Relaxed structures from a DFT study of interstitial Cu in Sc2O3 (Ia-3)

They can include metastable forms and reference structures, such as a clean host or a free molecule. Learned potentials proposed many of the starting structures, and made any amorphous part.

A periodic cell (CuO96Sc64, charge +3, atomic moments summing to 1.8 μB), relaxed in r2SCAN:
161
Lattice="-9.8336 -9.8336 0 -9.8336 0 -9.8336 0 -9.8336 -9.8336" pbc="T T T"
O -11.353 -11.146 -18.595
O -13.678 -13.231 -18.353
O -16.03 -15.661 -18.28
Sc -12.63 -14.944 -17.218
Cu -12.293 -12.291 -17.209
Sc -11.954 -9.638 -17.199
Sc -14.946 -12.301 -16.871
Sc -9.809 -7.352 -16.844
O -13.437 -10.906 -16.269
O -16.038 -13.84 -16.125
O -10.907 -11.351 -16.064
O -8.555 -8.92 -16.136
O -15.697 -18.268 -16.044
O -13.809 -16.158 -16.035
O -13.232 -13.436 -15.822
O -18.271 -16.048 -15.683
O -11.21 -8.545 -15.659
Sc -7.372 -7.734 -14.752
Sc -12.276 -16.882 -14.728
Sc -14.765 -14.788 -14.723
Sc -17.231 -12.655 -14.724
Sc -9.807 -9.818 -14.711
Sc -12.302 -11.953 -14.556
O -13.361 -18.374 -13.813
O -16.13 -16.033 -13.828
O -11.239 -13.471 -13.783
O -8.447 -11.126 -13.814
O -13.364 -8.554 -13.838
O -10.768 -16.142 -13.465
O -15.663 -13.363 -13.471
O -13.842 -11.209 -13.463
O -8.914 -8.454 -13.467
O -10.767 -6.313 -13.451
O -13.457 -15.684 -13.363
O -18.369 -13.817 -13.352
O -8.55 -13.816 -13.355
O -6.212 -8.887 -13.358
O -11.119 -10.773 -13.342
Sc -14.753 -17.214 -12.638
Sc -9.812 -12.307 -12.616
Sc -11.943 -14.761 -12.263
Sc -16.848 -14.747 -12.287
Sc -12.655 -9.808 -12.27
Sc -7.722 -9.83 -12.284
Sc -2.807 -9.821 -12.319
Sc -11.929 -4.941 -12.313
Sc -4.939 -12.275 -11.966
Sc -9.83 -17.202 -11.944
Sc -14.758 -12.292 -11.924
Sc -9.836 -7.378 -11.931
O -11.127 -18.731 -11.219
O -8.539 -15.696 -11.224
O -13.465 -13.807 -11.23
O -16.049 -10.766 -11.23
O -6.201 -10.767 -11.226
O -11.129 -8.885 -11.231
O -8.55 -5.837 -11.211
O -10.768 -13.362 -11.112
O -18.756 -11.22 -11.111
O -8.897 -11.222 -11.125
O -13.816 -8.436 -11.132
O -3.981 -8.44 -11.118
O -5.862 -6.308 -11.127
O -10.742 -3.54 -11.119
O -11.223 -16.041 -10.77
O -16.148 -13.454 -10.779
O -6.304 -13.456 -10.767
O -13.361 -11.115 -10.78
O -3.512 -11.111 -10.8
O -8.442 -8.538 -10.779
O -11.22 -6.195 -10.745
Sc -12.283 -2.795 -10.028
Sc -17.188 -11.928 -9.857
Sc -2.474 -7.699 -9.855
Sc -7.38 -16.848 -9.83
Sc -14.746 -14.743 -9.831
Sc -9.836 -14.745 -9.826
Sc -12.291 -12.637 -9.827
Sc -7.404 -11.943 -9.844
Sc -14.75 -9.834 -9.832
Sc -9.84 -9.835 -9.828
Sc -4.926 -9.824 -9.841
Sc -12.291 -7.741 -9.84
Sc -7.369 -7.027 -9.836
Sc -9.795 -4.943 -9.847
O -8.438 -13.464 -8.889
O -11.232 -11.118 -8.893
O -16.148 -8.534 -8.899
O -6.311 -8.548 -8.898
O -13.375 -6.203 -8.924
O -3.53 -6.196 -8.899
O -8.427 -3.631 -8.892
O -5.884 -11.238 -8.555
O -8.888 -16.148 -8.538
O -13.813 -13.352 -8.547
O -15.698 -11.222 -8.55
O -10.778 -8.435 -8.546
O -0.941 -8.425 -8.547
O -8.9 -6.304 -8.54
O -8.547 -0.909 -8.457
O -11.121 -13.81 -8.436
O -8.555 -10.768 -8.446
O -13.469 -8.886 -8.443
O -3.64 -8.867 -8.428
O -6.21 -5.853 -8.443
O -11.148 -3.843 -8.314
Sc -9.84 -12.289 -7.72
Sc -14.776 -7.396 -7.737
Sc -4.929 -7.347 -7.723
Sc -9.64 -2.448 -7.712
Sc -7.743 -14.757 -7.376
Sc -16.842 -9.825 -7.372
Sc -11.947 -9.837 -7.372
Sc -7.051 -9.811 -7.39
Sc -7.701 -4.938 -7.359
Sc -2.806 -4.91 -7.376
Sc -9.822 -7.402 -7.026
Sc -4.913 -2.459 -7.028
O -13.465 -10.771 -6.313
O -8.542 -8.896 -6.306
O -11.111 -5.881 -6.321
O -1.283 -5.861 -6.306
O -6.197 -3.981 -6.302
O -8.888 -13.36 -6.199
O -10.773 -11.229 -6.201
O -5.851 -8.446 -6.209
O -3.974 -6.313 -6.202
O -8.868 -3.511 -6.194
O -6.325 -11.119 -5.856
O -11.22 -8.553 -5.85
O -8.441 -6.201 -5.851
O -3.52 -3.63 -5.855
O -6.315 -1.285 -5.858
Sc -12.295 -11.945 -4.921
Sc -14.749 -9.837 -4.922
Sc -9.839 -9.839 -4.918
Sc -4.955 -9.806 -4.902
Sc -7.382 -7.722 -4.913
Sc -2.46 -7.007 -4.909
Sc -9.825 -4.924 -4.907
Sc -4.911 -4.914 -4.921
Sc -0.002 -4.915 -4.917
Sc -7.348 -2.806 -4.903
O -8.436 -11.129 -3.969
O -6.309 -6.211 -3.969
O -1.39 -3.633 -3.97
O -8.888 -8.442 -3.622
O -5.855 -3.527 -3.623
O -3.984 -1.386 -3.637
O -11.12 -10.776 -3.518
O -6.2 -8.913 -3.537
O -3.622 -5.864 -3.518
Sc -9.827 -12.29 -2.824
Sc -4.914 -7.371 -2.818
Sc -7.735 -9.836 -2.461
Sc -7.028 -4.919 -2.463
O -3.632 -3.977 -1.407
O -5.837 -6.295 -1.282
O -8.454 -8.55 -0.92
Sc -9.82 -9.795 -0.026
Sc -4.945 -4.931 -0.038

A periodic cell (CuO96Sc64, charge -1), relaxed in r2SCAN:
161
Lattice="-9.8336 -9.8336 0 -9.8336 0 -9.8336 0 -9.8336 -9.8336" pbc="T T T"
O -11.223 -11.092 -18.726
O -13.762 -13.389 -18.425
O -16.015 -15.702 -18.304
Sc -12.581 -14.756 -17.234
Sc -11.938 -9.814 -17.214
Sc -14.72 -12.312 -16.897
Sc -9.824 -7.364 -16.857
O -16.018 -13.812 -16.158
O -13.449 -10.774 -16.16
O -8.546 -8.89 -16.138
O -15.695 -18.265 -16.021
O -13.798 -16.149 -15.997
O -10.765 -11.208 -16.034
O -18.264 -16.036 -15.685
O -13.331 -13.462 -15.713
O -11.216 -8.533 -15.7
Sc -14.724 -14.746 -14.769
Sc -17.191 -12.641 -14.767
Sc -12.293 -11.938 -14.765
Sc -7.368 -7.72 -14.751
Sc -12.285 -16.845 -14.738
Sc -9.824 -14.736 -14.728
Sc -9.843 -9.822 -14.747
Sc -9.837 -4.905 -14.733
O -13.355 -18.364 -13.814
O -16.128 -16.036 -13.825
O -11.233 -13.456 -13.81
O -8.444 -11.11 -13.814
O -13.329 -8.504 -13.818
O -15.678 -13.357 -13.477
O -13.814 -11.237 -13.479
O -8.883 -8.441 -13.468
O -10.763 -16.137 -13.449
O -18.368 -13.811 -13.361
O -11.122 -10.773 -13.365
O -10.797 -6.297 -13.38
O -13.452 -15.677 -13.348
O -8.551 -13.792 -13.343
O -6.202 -8.89 -13.349
Sc -14.739 -17.201 -12.652
Sc -9.839 -12.285 -12.643
Sc -16.835 -14.75 -12.317
Sc -11.931 -14.75 -12.285
Sc -12.676 -9.865 -12.303
Sc -7.72 -9.838 -12.292
Sc -2.804 -9.817 -12.298
Sc -12.085 -4.949 -12.294
Sc -4.944 -12.251 -11.967
Sc -9.81 -7.4 -11.962
Sc -9.82 -17.205 -11.939
Sc -14.75 -12.307 -11.949
O -13.216 -6.291 -11.265
O -11.118 -18.718 -11.234
O -8.572 -15.677 -11.23
O -13.464 -13.83 -11.235
O -16.056 -10.817 -11.228
O -6.213 -10.751 -11.219
O -11.182 -8.874 -11.244
O -14.015 -8.691 -11.216
O -8.524 -5.833 -11.249
O -10.801 -3.575 -11.165
O -10.769 -13.353 -11.122
O -18.753 -11.256 -11.116
O -8.886 -11.238 -11.125
O -3.976 -8.416 -11.129
O -5.85 -6.312 -11.13
O -11.223 -16.033 -10.768
O -16.156 -13.47 -10.781
O -6.278 -13.48 -10.796
O -13.357 -11.181 -10.77
O -3.514 -11.052 -10.766
O -8.435 -8.554 -10.779
Sc -12.596 -7.693 -10.018
Sc -14.564 -5.063 -10.012
Sc -9.67 -4.665 -9.911
Sc -7.372 -16.863 -9.826
Sc -14.75 -14.744 -9.837
Sc -9.824 -14.75 -9.834
Sc -12.288 -12.656 -9.837
Sc -7.347 -11.97 -9.84
Sc -17.197 -11.917 -9.836
Sc -14.773 -9.901 -9.813
Sc -9.85 -9.859 -9.847
Sc -4.911 -9.821 -9.841
Sc -2.451 -7.718 -9.843
Sc -7.348 -7.024 -9.842
Sc -12.297 -2.766 -9.839
Cu -10.432 -6.868 -9.461
O -8.428 -13.467 -8.897
O -11.229 -11.126 -8.901
O -16.153 -8.562 -8.874
O -6.314 -8.543 -8.902
O -3.515 -6.194 -8.928
O -8.344 -3.575 -8.813
O -13.36 -6.242 -8.739
O -13.815 -13.35 -8.558
O -5.835 -11.231 -8.557
O -0.932 -8.42 -8.551
O -8.894 -16.137 -8.54
O -15.718 -11.25 -8.526
O -13.47 -8.911 -8.476
O -8.803 -6.315 -8.471
O -11.056 -3.908 -8.453
O -11.111 -13.808 -8.438
O -8.529 -10.784 -8.45
O -3.622 -8.886 -8.449
O -10.623 -8.526 -8.435
O -6.19 -5.844 -8.445
O -8.547 -0.907 -8.444
Sc -4.909 -7.372 -7.75
Sc -9.819 -12.291 -7.725
Sc -14.764 -7.365 -7.696
Sc -9.818 -2.421 -7.695
Sc -7.691 -14.76 -7.397
Sc -16.865 -9.824 -7.366
Sc -11.928 -9.812 -7.387
Sc -7.009 -9.843 -7.374
Sc -2.806 -4.906 -7.393
Sc -7.706 -4.913 -7.339
Sc -4.906 -2.436 -7.028
Sc -9.773 -7.396 -6.889
O -13.457 -10.742 -6.32
O -8.497 -8.915 -6.258
O -3.98 -6.302 -6.283
O -11.088 -5.85 -6.284
O -1.276 -5.842 -6.305
O -6.217 -3.926 -6.345
O -8.88 -13.359 -6.208
O -10.763 -11.215 -6.213
O -5.831 -8.437 -6.217
O -8.903 -3.516 -6.182
O -6.288 -11.129 -5.868
O -3.523 -3.598 -5.902
O -11.208 -8.54 -5.813
O -8.403 -6.196 -5.788
O -6.305 -1.269 -5.844
Sc -2.466 -6.994 -4.957
Sc -4.952 -4.897 -4.99
Sc -12.288 -11.936 -4.93
Sc -14.743 -9.823 -4.918
Sc -9.817 -9.844 -4.899
Sc -4.91 -9.808 -4.91
Sc -7.309 -7.736 -4.864
Sc -7.378 -2.786 -4.914
O -8.432 -11.132 -3.975
O -6.258 -6.193 -3.97
O -1.381 -3.608 -4.024
O -3.592 -5.703 -3.796
O -5.873 -3.499 -3.657
O -8.886 -8.44 -3.617
O -3.973 -1.37 -3.643
O -11.118 -10.768 -3.521
O -6.196 -8.918 -3.535
Sc -9.844 -12.3 -2.838
Sc -4.756 -7.235 -2.739
Sc -7.7 -9.827 -2.465
Sc -7.032 -4.909 -2.457
O -3.62 -3.772 -1.46
O -5.977 -6.34 -1.309
O -8.435 -8.556 -0.94
Sc -9.83 -9.824 -0.007

A periodic cell (CuO96Sc64, charge +2, atomic moments summing to 0.9 μB), relaxed in r2SCAN:
161
Lattice="-9.8336 -9.8336 0 -9.8336 0 -9.8336 0 -9.8336 -9.8336" pbc="T T T"
O -11.344 -11.156 -18.588
O -13.826 -13.365 -18.423
O -16.044 -15.685 -18.284
Sc -12.66 -14.924 -17.243
Cu -12.293 -12.291 -17.21
Sc -11.923 -9.659 -17.175
Sc -14.906 -12.326 -16.897
Sc -9.805 -7.347 -16.841
O -13.411 -10.887 -16.249
O -16.036 -13.841 -16.128
O -8.54 -8.898 -16.134
O -15.69 -18.274 -16.043
O -13.82 -16.16 -16.039
O -10.758 -11.218 -15.995
O -13.24 -13.428 -15.831
O -18.266 -16.036 -15.681
O -11.198 -8.511 -15.653
Sc -12.279 -16.875 -14.737
Sc -14.751 -14.773 -14.732
Sc -17.221 -12.65 -14.732
Sc -9.803 -9.821 -14.719
Sc -7.365 -7.724 -14.748
Sc -12.251 -11.921 -14.602
O -13.356 -18.375 -13.81
O -16.122 -16.026 -13.825
O -11.23 -13.463 -13.794
O -8.425 -11.117 -13.796
O -13.36 -8.558 -13.842
O -10.769 -16.145 -13.466
O -15.664 -13.359 -13.471
O -13.814 -11.22 -13.472
O -8.883 -8.426 -13.451
O -10.766 -6.306 -13.45
O -13.454 -15.681 -13.367
O -18.37 -13.813 -13.35
O -8.549 -13.822 -13.358
O -6.2 -8.882 -13.356
O -11.104 -10.768 -13.311
Sc -14.747 -17.21 -12.639
Sc -9.801 -12.301 -12.618
Sc -11.939 -14.757 -12.274
Sc -16.849 -14.744 -12.287
Sc -12.649 -9.812 -12.276
Sc -7.717 -9.816 -12.281
Sc -2.81 -9.827 -12.309
Sc -11.933 -4.939 -12.308
Sc -4.949 -12.283 -11.966
Sc -9.835 -17.209 -11.946
Sc -14.749 -12.293 -11.934
Sc -9.83 -7.37 -11.93
O -11.128 -18.737 -11.217
O -8.549 -15.703 -11.228
O -13.461 -13.81 -11.231
O -16.046 -10.772 -11.233
O -6.201 -10.763 -11.224
O -11.123 -8.883 -11.231
O -8.55 -5.828 -11.206
O -10.764 -13.361 -11.116
O -18.752 -11.225 -11.113
O -8.892 -11.217 -11.118
O -13.816 -8.445 -11.134
O -3.98 -8.44 -11.118
O -5.86 -6.306 -11.128
O -10.769 -3.53 -11.112
O -11.226 -16.042 -10.774
O -16.144 -13.454 -10.778
O -6.326 -13.467 -10.787
O -13.359 -11.119 -10.78
O -3.519 -11.121 -10.79
O -8.443 -8.532 -10.765
O -11.222 -6.193 -10.742
Sc -12.332 -2.83 -9.983
Sc -9.832 -19.645 -9.852
Sc -17.196 -11.934 -9.852
Sc -7.384 -16.86 -9.836
Sc -14.745 -14.743 -9.832
Sc -9.833 -14.748 -9.83
Sc -12.288 -12.638 -9.83
Sc -7.394 -11.945 -9.848
Sc -14.752 -9.84 -9.835
Sc -9.836 -9.831 -9.828
Sc -4.92 -9.824 -9.836
Sc -12.291 -7.748 -9.844
Sc -2.47 -7.709 -9.847
Sc -7.372 -7.019 -9.834
Sc -9.813 -4.922 -9.832
O -8.437 -13.463 -8.891
O -11.229 -11.119 -8.895
O -16.151 -8.548 -8.902
O -6.307 -8.542 -8.899
O -13.385 -6.239 -8.932
O -3.528 -6.197 -8.9
O -8.436 -3.622 -8.882
O -5.878 -11.228 -8.557
O -8.893 -16.143 -8.541
O -13.812 -13.351 -8.548
O -15.7 -11.228 -8.549
O -10.778 -8.439 -8.544
O -0.93 -8.424 -8.545
O -8.904 -6.3 -8.542
O -8.548 -0.91 -8.455
O -11.119 -13.81 -8.441
O -8.551 -10.77 -8.443
O -13.47 -8.905 -8.446
O -3.627 -8.87 -8.423
O -6.209 -5.851 -8.443
O -11.173 -3.863 -8.335
Sc -9.836 -12.29 -7.722
Sc -14.779 -7.402 -7.743
Sc -4.925 -7.355 -7.723
Sc -9.679 -2.424 -7.687
Sc -7.736 -14.758 -7.38
Sc -16.848 -9.825 -7.37
Sc -11.947 -9.841 -7.374
Sc -7.039 -9.816 -7.39
Sc -7.712 -4.934 -7.36
Sc -2.805 -4.909 -7.377
Sc -9.825 -7.396 -7.027
Sc -4.915 -2.46 -7.027
O -13.465 -10.773 -6.31
O -8.541 -8.9 -6.307
O -11.122 -5.88 -6.328
O -1.281 -5.845 -6.305
O -6.2 -3.98 -6.306
O -8.885 -13.356 -6.201
O -10.773 -11.232 -6.201
O -5.846 -8.451 -6.209
O -3.972 -6.311 -6.207
O -8.873 -3.523 -6.192
O -6.315 -11.129 -5.867
O -11.222 -8.554 -5.851
O -8.443 -6.209 -5.85
O -3.522 -3.63 -5.855
O -6.314 -1.288 -5.858
Sc -9.831 -14.744 -4.915
Sc -12.296 -11.945 -4.919
Sc -9.838 -9.841 -4.918
Sc -4.937 -9.829 -4.918
Sc -7.378 -7.732 -4.917
Sc -2.459 -7.002 -4.907
Sc -9.83 -4.927 -4.914
Sc -4.913 -4.919 -4.922
Sc -7.356 -2.806 -4.902
Sc -4.917 -0.002 -4.92
O -8.439 -11.13 -3.971
O -6.306 -6.22 -3.985
O -1.391 -3.631 -3.97
O -8.889 -8.446 -3.623
O -5.858 -3.534 -3.632
O -3.986 -1.389 -3.634
O -11.122 -10.775 -3.519
O -6.199 -8.924 -3.544
O -3.626 -5.868 -3.519
Sc -9.834 -12.292 -2.816
Sc -4.918 -7.382 -2.821
Sc -7.732 -9.841 -2.463
Sc -7.032 -4.936 -2.47
O -3.646 -3.983 -1.44
O -5.865 -6.326 -1.299
O -8.46 -8.559 -0.926
Sc -4.947 -4.93 -0.032

A periodic cell (CuO48Sc32, charge +1), relaxed in r2SCAN:
81
Lattice="0 0 -9.8336 0 9.8336 0 9.8336 0 0" pbc="T T T"
O 3.541 1.293 -8.914
O 6.305 3.617 -8.92
O 1.421 6.235 -8.913
O 8.465 8.572 -8.931
O 8.918 1.398 -8.562
O 5.837 6.298 -8.569
O 4.006 8.449 -8.559
O 6.225 0.934 -8.46
O 0.934 3.57 -8.539
O 3.657 3.963 -8.469
O 8.496 5.884 -8.539
O 1.331 8.956 -8.489
Sc 0.053 7.533 -7.803
Sc 4.932 2.429 -7.745
Sc 2.852 0.003 -7.388
Sc 7.733 0.003 -7.39
Sc 2.224 4.909 -7.395
Sc 6.915 4.895 -7.401
Cu 9.518 5.165 -7.141
Sc 0.039 2.376 -7.031
Sc 4.937 7.386 -7.037
O 1.318 0.91 -6.314
O 8.49 3.864 -6.301
O 3.661 5.861 -6.309
O 6.232 8.881 -6.324
O 4.006 1.373 -6.22
O 5.827 3.52 -6.216
O 0.956 6.297 -6.222
O 8.93 8.443 -6.234
O 8.459 1.26 -5.86
O 1.431 3.613 -5.859
O 6.323 6.192 -5.874
O 3.545 8.536 -5.87
Sc 2.493 2.091 -4.926
Sc 7.361 2.773 -4.916
Sc 4.933 4.914 -4.909
Sc 2.488 7.028 -4.923
Sc 7.412 7.698 -4.945
Sc 0.017 9.825 -4.916
Sc 4.941 9.813 -4.924
Sc 0.096 4.84 -4.735
O 6.319 1.269 -3.988
O 3.541 3.623 -3.983
O 8.486 6.17 -3.996
O 1.417 8.538 -3.994
O 5.891 8.422 -3.651
O 0.961 1.393 -3.64
O 8.889 3.482 -3.613
O 3.994 6.312 -3.64
O 3.651 0.926 -3.54
O 6.218 3.96 -3.53
O 1.332 5.865 -3.495
O 8.562 8.879 -3.542
Sc 4.929 2.439 -2.817
Sc 0.015 7.393 -2.819
Sc 2.129 0 -2.478
Sc 2.856 4.909 -2.461
Sc 7.722 4.911 -2.465
Sc 7.044 9.825 -2.479
Sc 0.017 2.437 -2.11
Sc 4.931 7.386 -2.135
O 8.559 0.943 -1.416
O 1.311 3.976 -1.423
O 6.218 5.863 -1.41
O 3.65 8.898 -1.416
O 5.881 1.392 -1.304
O 3.988 3.509 -1.299
O 8.897 6.326 -1.323
O 0.959 8.446 -1.306
O 1.414 1.295 -0.956
O 3.547 6.204 -0.957
O 6.322 8.551 -0.961
O 8.466 3.639 -0.947
Sc 0.047 4.947 -0.099
Sc 0.014 0.024 -0.045
Sc 4.935 0.006 -0.024
Sc 7.394 2.114 -0.017
Sc 2.47 2.804 -0.015
Sc 4.928 4.909 -0.039
Sc 7.366 7.043 -0.04
Sc 2.496 7.734 -0.028

A periodic cell (CuO48Sc32, charge -1), relaxed in r2SCAN:
81
Lattice="0 0 -9.8336 0 9.8336 0 9.8336 0 0" pbc="T T T"
Sc 9.79 0.017 -9.778
Sc 9.824 4.937 -9.813
Sc 7.386 7.064 -9.818
O 3.51 1.29 -8.959
O 6.311 3.631 -8.949
O 1.374 6.237 -8.891
O 8.438 8.557 -8.916
O 6.204 0.861 -8.632
O 5.854 6.307 -8.56
O 3.959 8.439 -8.573
O 8.859 1.432 -8.489
O 0.938 3.547 -8.545
O 3.602 4.037 -8.492
O 8.536 5.874 -8.435
O 1.278 8.916 -8.439
Sc 4.933 2.447 -7.907
Sc 9.785 7.437 -7.723
Sc 2.804 0.025 -7.4
Sc 2.108 4.946 -7.386
Sc 7.004 4.925 -7.381
Sc 7.561 0.228 -7.186
Sc 4.903 7.352 -7.061
Sc 0.032 2.468 -7.005
O 1.308 0.941 -6.318
O 5.726 3.695 -6.27
O 8.551 4.026 -6.298
O 3.609 5.87 -6.299
O 6.178 8.745 -6.321
O 3.847 1.445 -6.238
O 0.925 6.35 -6.205
O 8.88 8.506 -6.198
Cu 5.793 1.714 -5.88
O 1.405 3.661 -5.855
O 3.479 8.538 -5.899
O 6.331 6.197 -5.85
O 8.653 1.371 -5.696
Sc 2.451 2.134 -4.902
Sc 7.513 2.894 -4.89
Sc 0.03 4.96 -4.914
Sc 4.928 4.958 -4.909
Sc 2.449 7.034 -4.921
Sc 7.404 7.712 -4.942
Sc 4.869 9.669 -4.87
Sc 0.052 9.828 -4.909
O 3.532 3.652 -3.968
O 8.46 6.217 -3.97
O 6.34 1.306 -3.891
O 1.436 8.547 -3.938
O 0.959 1.404 -3.598
O 8.988 3.589 -3.585
O 3.964 6.348 -3.626
O 5.899 8.401 -3.62
O 3.633 0.946 -3.519
O 6.244 4.003 -3.527
O 1.298 5.875 -3.519
O 8.571 8.889 -3.513
Sc 4.94 2.464 -2.822
Sc 0.009 7.399 -2.788
Sc 7.051 0.003 -2.46
Sc 2.811 4.927 -2.462
Sc 2.101 0.029 -2.436
Sc 7.748 4.941 -2.44
Sc 0.019 2.472 -2.085
Sc 4.921 7.369 -2.105
O 8.55 0.954 -1.385
O 1.296 4.01 -1.383
O 6.211 5.865 -1.4
O 3.611 8.869 -1.434
O 5.843 1.399 -1.315
O 3.985 3.535 -1.3
O 8.9 6.328 -1.278
O 0.921 8.473 -1.269
O 6.302 8.538 -0.967
O 1.377 1.311 -0.913
O 8.454 3.643 -0.934
O 3.519 6.213 -0.942
Sc 4.904 9.816 -0.063
Sc 7.378 2.093 -0.023
Sc 2.446 2.843 -0.013
Sc 4.915 4.935 -0.026
Sc 2.437 7.736 -0.006

A periodic cell (CuO48Sc32, charge +1), relaxed in r2SCAN:
81
Lattice="0 0 -9.8336 0 9.8336 0 9.8336 0 0" pbc="T T T"
O 3.52 1.282 -8.909
O 6.29 3.615 -8.918
O 1.405 6.197 -8.902
O 8.411 8.536 -8.877
O 8.895 1.415 -8.555
O 5.872 6.324 -8.557
O 0.94 3.515 -8.55
O 3.624 3.981 -8.452
O 3.954 8.431 -8.55
O 1.284 8.901 -8.46
O 6.201 0.948 -8.446
O 8.543 5.858 -8.448
Sc 4.892 2.449 -7.74
Sc 0.079 7.372 -7.735
Cu 7.25 7.465 -7.475
Sc 2.795 0.009 -7.388
Sc 7.738 0.129 -7.368
Sc 7.018 4.814 -7.39
Sc 2.097 4.893 -7.381
Sc 0.018 2.463 -7.022
Sc 4.766 7.351 -7.012
O 1.281 0.926 -6.313
O 8.541 3.965 -6.319
O 3.599 5.823 -6.296
O 6.197 8.865 -6.339
O 3.967 1.383 -6.218
O 5.849 3.496 -6.213
O 0.934 6.302 -6.211
O 8.875 8.431 -6.209
O 1.387 3.62 -5.855
O 6.31 6.195 -5.883
O 3.487 8.537 -5.857
O 8.456 1.303 -5.839
Sc 4.902 -0.001 -4.927
Sc 2.452 2.096 -4.918
Sc 7.37 2.803 -4.909
Sc 4.913 4.897 -4.917
Sc 9.825 4.909 -4.924
Sc 2.436 7.004 -4.899
Sc 0.001 9.823 -4.913
Sc 7.366 7.721 -4.83
O 6.299 1.279 -3.997
O 3.522 3.616 -3.988
O 8.431 6.195 -3.981
O 1.386 8.533 -3.979
O 0.933 1.382 -3.631
O 8.896 3.514 -3.636
O 3.978 6.299 -3.638
O 5.836 8.444 -3.633
O 3.623 0.921 -3.537
O 6.202 3.964 -3.532
O 1.282 5.839 -3.529
O 8.539 8.886 -3.509
Sc 4.905 2.447 -2.82
Sc 0.01 7.364 -2.819
Sc 7.01 0.011 -2.464
Sc 2.808 4.903 -2.467
Sc 7.73 4.884 -2.479
Sc 2.099 9.83 -2.464
Sc 0 2.449 -2.113
Sc 4.892 7.373 -2.122
O 8.534 0.934 -1.401
O 1.288 3.969 -1.399
O 6.197 5.843 -1.433
O 3.621 8.894 -1.398
O 5.84 1.382 -1.297
O 3.978 3.52 -1.297
O 8.912 6.28 -1.318
O 0.92 8.436 -1.294
O 6.307 8.535 -0.962
O 1.382 1.279 -0.938
O 8.439 3.621 -0.942
O 3.518 6.201 -0.95
Sc 7.384 6.999 -0.145
Sc 9.823 0.001 -0.015
Sc 7.364 2.106 -0.028
Sc 2.455 2.804 -0.012
Sc 0.005 4.9 -0.007
Sc 4.904 4.912 -0.02
Sc 2.451 7.725 -0.026
Sc 4.915 9.818 -0.002

A periodic cell (CuO48Sc32, charge +3, net moment 2 μB), relaxed in HSE06:
81
Lattice="0 0 -9.8336 0 9.8336 0 9.8336 0 0" pbc="T T T"
O 3.535 1.29 -8.905
O 6.296 3.636 -8.928
O 1.414 6.193 -8.893
O 8.302 8.503 -8.76
O 8.897 1.396 -8.556
O 3.942 8.431 -8.563
O 0.955 3.523 -8.543
O 3.644 3.99 -8.467
O 6.01 6.45 -8.518
O 1.282 8.912 -8.47
O 6.204 0.975 -8.448
O 8.522 5.989 -8.299
Sc 4.891 2.453 -7.741
Sc 0.2 7.369 -7.714
Sc 2.807 0.023 -7.392
Sc 7.717 0.182 -7.38
Sc 7.052 4.718 -7.385
Sc 2.129 4.877 -7.372
Cu 7.385 7.367 -7.382
Sc 4.736 7.364 -7.051
Sc 0.045 2.447 -7.022
O 6.247 8.745 -6.465
O 1.292 0.909 -6.297
O 8.565 3.925 -6.315
O 3.654 5.821 -6.294
O 3.98 1.376 -6.221
O 5.873 3.504 -6.208
O 0.993 6.301 -6.201
O 8.76 8.283 -6.246
O 6.468 6.231 -6.004
O 1.401 3.61 -5.858
O 3.521 8.54 -5.871
O 8.473 1.264 -5.837
Sc 0.033 0.011 -4.877
Sc 4.881 0.013 -4.905
Sc 2.466 2.096 -4.921
Sc 7.395 2.788 -4.893
Sc 0.017 4.902 -4.916
Sc 4.907 4.862 -4.901
Sc 2.472 7.006 -4.886
Sc 7.383 7.698 -4.733
O 6.299 1.274 -4.006
O 3.554 3.616 -3.991
O 1.395 8.527 -3.978
O 8.45 6.186 -3.938
O 5.84 8.455 -3.651
O 3.634 0.924 -3.551
O 0.941 1.365 -3.631
O 8.908 3.516 -3.626
O 4.009 6.281 -3.641
O 6.224 3.962 -3.539
O 1.307 5.844 -3.532
O 8.558 8.878 -3.518
Sc 4.925 2.447 -2.819
Sc 0.041 7.357 -2.803
Sc 7.024 0.028 -2.468
Sc 2.821 4.907 -2.467
Sc 7.745 4.871 -2.462
Sc 2.114 9.827 -2.464
Sc 0.01 2.452 -2.111
Sc 4.894 7.377 -2.127
O 8.545 0.937 -1.391
O 1.301 3.976 -1.379
O 6.21 5.855 -1.412
O 3.628 8.89 -1.398
O 5.861 1.384 -1.304
O 3.994 3.535 -1.299
O 8.929 6.278 -1.279
O 0.926 8.453 -1.289
O 3.541 6.205 -0.953
O 6.318 8.547 -0.991
O 1.382 1.284 -0.939
O 8.47 3.626 -0.924
Sc 7.386 7.035 -0.198
Sc 4.903 4.889 -0.053
Sc 0.029 0.038 -0.029
Sc 7.375 2.111 -0.037
Sc 2.47 2.804 -0.008
Sc 0.054 4.886 -0.025
Sc 2.464 7.726 -0.044
Sc 4.919 9.831 -0.014
